Relaxed structures: FeCo23Ni6Cu6

A second Fe atom was put on Co sites at different distances from the first, in Fe-doped Co4NiCu. All runs used one cell of 36 atoms, in which the atoms and the lattice relaxed.

FeCo23Ni6Cu6 (P31m), spin-polarized, relaxed in r2SCAN:
{"group": "P31m", "cell": {"a": 4.29, "c": 24.397}, "sites": [["Co", "1a", 0, 0, 0.0398], ["Co", "1a", 0, 0, 0.7119], ["Co", "2b", "1/3", "2/3", 0.0398], ["Co", "2b", "1/3", "2/3", 0.5471], ["Co", "2b", "1/3", "2/3", 0.7125], ["Co", "3c", 0, 0.333, 0.7926], ["Co", "3c", 0, 0.333, 0.287], ["Co", "3c", 0, 0.3333, 0.1221], ["Co", "3c", 0, 0.3334, 0.9583], ["Co", "3c", 0, 0.3363, 0.6282], ["Cu", "1a", 0, 0, 0.3735], ["Cu", "2b", "1/3", "2/3", 0.3732], ["Cu", "3c", 0, 0.3349, 0.4598], ["Fe", "1a", 0, 0, 0.5466], ["Ni", "1a", 0, 0, 0.2043], ["Ni", "1a", 0, 0, 0.8756], ["Ni", "2b", "1/3", "2/3", 0.2042], ["Ni", "2b", "1/3", "2/3", 0.8755]]}

FeCo23Ni6Cu6 (P31m), spin-polarized, relaxed in PBEsol:
{"group": "P31m", "cell": {"a": 4.265, "c": 24.129}, "sites": [["Co", "1a", 0, 0, 0.0401], ["Co", "1a", 0, 0, 0.711], ["Co", "2b", "1/3", "2/3", 0.0401], ["Co", "2b", "1/3", "2/3", 0.5471], ["Co", "2b", "1/3", "2/3", 0.7119], ["Co", "3c", 0, 0.3329, 0.7925], ["Co", "3c", 0, 0.333, 0.2867], ["Co", "3c", 0, 0.3333, 0.1221], ["Co", "3c", 0, 0.3334, 0.9583], ["Co", "3c", 0, 0.3354, 0.6283], ["Cu", "1a", 0, 0, 0.3731], ["Cu", "2b", "1/3", "2/3", 0.3729], ["Cu", "3c", 0, 0.3344, 0.4601], ["Fe", "1a", 0, 0, 0.5468], ["Ni", "1a", 0, 0, 0.2048], ["Ni", "1a", 0, 0, 0.8756], ["Ni", "2b", "1/3", "2/3", 0.2047], ["Ni", "2b", "1/3", "2/3", 0.8755]]}

FeCo11Ni3Cu3 (Cm), close pair, spin-polarized, relaxed in r2SCAN:
{"group": "Cm", "cell": {"a": 4.287, "b": 7.43, "c": 24.531, "beta": 90.23}, "sites": [["Co", "2a", 0.1596, 0.5, 0.7938], ["Co", "2a", 0.1639, 0.5, 0.959], ["Co", "2a", 0.1674, 0.5, 0.122], ["Co", "2a", 0.1713, 0.5, 0.286], ["Co", "2a", 0.4943, 0.5, 0.7147], ["Co", "2a", 0.499, 0.5, 0.0402], ["Co", "4b", 0.0106, 0.3336, 0.5456], ["Co", "4b", 0.157, 0.1662, 0.6288], ["Co", "4b", 0.1601, 0.1669, 0.7945], ["Co", "4b", 0.1638, 0.1667, 0.9591], ["Co", "4b", 0.1674, 0.1667, 0.122], ["Co", "4b", 0.1709, 0.1665, 0.286], ["Co", "4b", 0.4888, 0.1683, 0.7139], ["Co", "4b", 0.499, 0.1667, 0.0402], ["Cu", "2a", 0.0065, 0, 0.3721], ["Cu", "2a", 0.1732, 0.5, 0.4579], ["Cu", "4b", 0.0065, 0.3332, 0.3718], ["Cu", "4b", 0.1767, 0.1681, 0.4579], ["Fe", "2a", 0.0127, 0, 0.5432], ["Fe", "2a", 0.1563, 0.5, 0.6304], ["Ni", "2a", 0.0028, 0, 0.2037], ["Ni", "2a", 0.495, 0.5, 0.8767], ["Ni", "4b", 0.0027, 0.3334, 0.2037], ["Ni", "4b", 0.4956, 0.1665, 0.8767]]}

FeCo11Ni3Cu3 (Cm), close pair, spin-polarized, relaxed in PBEsol:
{"group": "Cm", "cell": {"a": 4.263, "b": 7.391, "c": 24.18, "beta": 90.05}, "sites": [["Co", "2a", 0.0002, 0, 0.0403], ["Co", "2a", 0.0006, 0, 0.7122], ["Co", "2a", 0.1653, 0.5, 0.7927], ["Co", "2a", 0.166, 0.5, 0.9585], ["Co", "2a", 0.1669, 0.5, 0.1221], ["Co", "2a", 0.168, 0.5, 0.2864], ["Co", "4b", 0.0002, 0.3333, 0.0402], ["Co", "4b", 0.0023, 0.3335, 0.5467], ["Co", "4b", 0.163, 0.1669, 0.6282], ["Co", "4b", 0.1652, 0.1666, 0.7934], ["Co", "4b", 0.166, 0.1667, 0.9586], ["Co", "4b", 0.1669, 0.1667, 0.1221], ["Co", "4b", 0.1676, 0.1665, 0.2864], ["Co", "4b", 0.4982, 0.1678, 0.7122], ["Cu", "2a", 0.0016, 0, 0.3727], ["Cu", "2a", 0.1668, 0.5, 0.4595], ["Cu", "4b", 0.0018, 0.3333, 0.3725], ["Cu", "4b", 0.1692, 0.1675, 0.4595], ["Fe", "2a", 0.0038, 0, 0.5452], ["Fe", "2a", 0.1604, 0.5, 0.6291], ["Ni", "2a", 0.0008, 0, 0.2046], ["Ni", "2a", 0.4989, 0.5, 0.876], ["Ni", "4b", 0.0008, 0.3333, 0.2046], ["Ni", "4b", 0.4992, 0.1666, 0.8759]]}

FeCo11Ni3Cu3 (P31m), middle pair, spin-polarized, relaxed in r2SCAN:
{"group": "P31m", "cell": {"a": 4.292, "c": 24.456}, "sites": [["Co", "1a", 0, 0, 0.0404], ["Co", "2b", "1/3", "2/3", 0.0404], ["Co", "2b", "1/3", "2/3", 0.5456], ["Co", "2b", "1/3", "2/3", 0.7124], ["Co", "3c", 0, 0.3329, 0.2868], ["Co", "3c", 0, 0.3333, 0.9589], ["Co", "3c", 0, 0.3333, 0.1223], ["Co", "3c", 0, 0.3337, 0.794], ["Co", "3c", 0, 0.3408, 0.627], ["Cu", "1a", 0, 0, 0.3731], ["Cu", "2b", "1/3", "2/3", 0.3729], ["Cu", "3c", 0, 0.3341, 0.4592], ["Fe", "1a", 0, 0, 0.5471], ["Fe", "1a", 0, 0, 0.7094], ["Ni", "1a", 0, 0, 0.2043], ["Ni", "1a", 0, 0, 0.8763], ["Ni", "2b", "1/3", "2/3", 0.2043], ["Ni", "2b", "1/3", "2/3", 0.8766]]}

FeCo11Ni3Cu3 (P31m), middle pair, spin-polarized, relaxed in PBEsol:
{"group": "P31m", "cell": {"a": 4.265, "c": 24.163}, "sites": [["Co", "1a", 0, 0, 0.0402], ["Co", "2b", "1/3", "2/3", 0.0404], ["Co", "2b", "1/3", "2/3", 0.5464], ["Co", "2b", "1/3", "2/3", 0.7118], ["Co", "3c", 0, 0.333, 0.2867], ["Co", "3c", 0, 0.3333, 0.1223], ["Co", "3c", 0, 0.3333, 0.9587], ["Co", "3c", 0, 0.3338, 0.7932], ["Co", "3c", 0, 0.3374, 0.6274], ["Cu", "1a", 0, 0, 0.3729], ["Cu", "2b", "1/3", "2/3", 0.3728], ["Cu", "3c", 0, 0.3342, 0.4598], ["Fe", "1a", 0, 0, 0.5467], ["Fe", "1a", 0, 0, 0.711], ["Ni", "1a", 0, 0, 0.2048], ["Ni", "1a", 0, 0, 0.8757], ["Ni", "2b", "1/3", "2/3", 0.2048], ["Ni", "2b", "1/3", "2/3", 0.8762]]}

FeCo11Ni3Cu3 (P3), far pair, spin-polarized, relaxed in r2SCAN:
{"group": "P3", "cell": {"a": 4.289, "c": 24.488}, "sites": [["Co", "1a", 0, 0, 0.0404], ["Co", "1a", 0, 0, 0.5461], ["Co", "1a", 0, 0, 0.712], ["Co", "1b", "1/3", "2/3", 0.0404], ["Co", "1b", "1/3", "2/3", 0.7122], ["Co", "1c", "2/3", "1/3", 0.0404], ["Co", "1c", "2/3", "1/3", 0.5466], ["Co", "3d", 0, 0.3334, 0.1223], ["Co", "3d", 0.0003, 0.3337, 0.2866], ["Co", "3d", 0.0008, 0.332, 0.6276], ["Co", "3d", 0.0014, 0.3334, 0.7943], ["Co", "3d", 0.3334, 0.0001, 0.9591], ["Cu", "1a", 0, 0, 0.3725], ["Cu", "1b", "1/3", "2/3", 0.3729], ["Cu", "1c", "2/3", "1/3", 0.3725], ["Cu", "3d", 0.3336, 0.0023, 0.4588], ["Fe", "1b", "1/3", "2/3", 0.5446], ["Fe", "1c", "2/3", "1/3", 0.7107], ["Ni", "1a", 0, 0, 0.2042], ["Ni", "1a", 0, 0, 0.8768], ["Ni", "1b", "1/3", "2/3", 0.2042], ["Ni", "1b", "1/3", "2/3", 0.8769], ["Ni", "1c", "2/3", "1/3", 0.2042], ["Ni", "1c", "2/3", "1/3", 0.8764]]}

FeCo11Ni3Cu3 (P3), far pair, spin-polarized, relaxed in PBEsol:
{"group": "P3", "cell": {"a": 4.265, "c": 24.165}, "sites": [["Co", "1a", 0, 0, 0.0404], ["Co", "1a", 0, 0, 0.5466], ["Co", "1a", 0, 0, 0.7118], ["Co", "1b", "1/3", "2/3", 0.0405], ["Co", "1b", "1/3", "2/3", 0.7114], ["Co", "1c", "2/3", "1/3", 0.0402], ["Co", "1c", "2/3", "1/3", 0.5468], ["Co", "3d", 0.0003, 0.3337, 0.2866], ["Co", "3d", 0.0011, 0.3335, 0.7932], ["Co", "3d", 0.3322, 0.0004, 0.6276], ["Co", "3d", 0.3334, 0, 0.1223], ["Co", "3d", 0.3334, 0.0001, 0.9587], ["Cu", "1a", 0, 0, 0.3727], ["Cu", "1b", "1/3", "2/3", 0.3729], ["Cu", "1c", "2/3", "1/3", 0.3727], ["Cu", "3d", 0.3334, 0.0013, 0.4597], ["Fe", "1b", "1/3", "2/3", 0.5461], ["Fe", "1c", "2/3", "1/3", 0.7114], ["Ni", "1a", 0, 0, 0.2048], ["Ni", "1a", 0, 0, 0.8762], ["Ni", "1b", "1/3", "2/3", 0.2048], ["Ni", "1b", "1/3", "2/3", 0.8763], ["Ni", "1c", "2/3", "1/3", 0.2047], ["Ni", "1c", "2/3", "1/3", 0.8756]]}
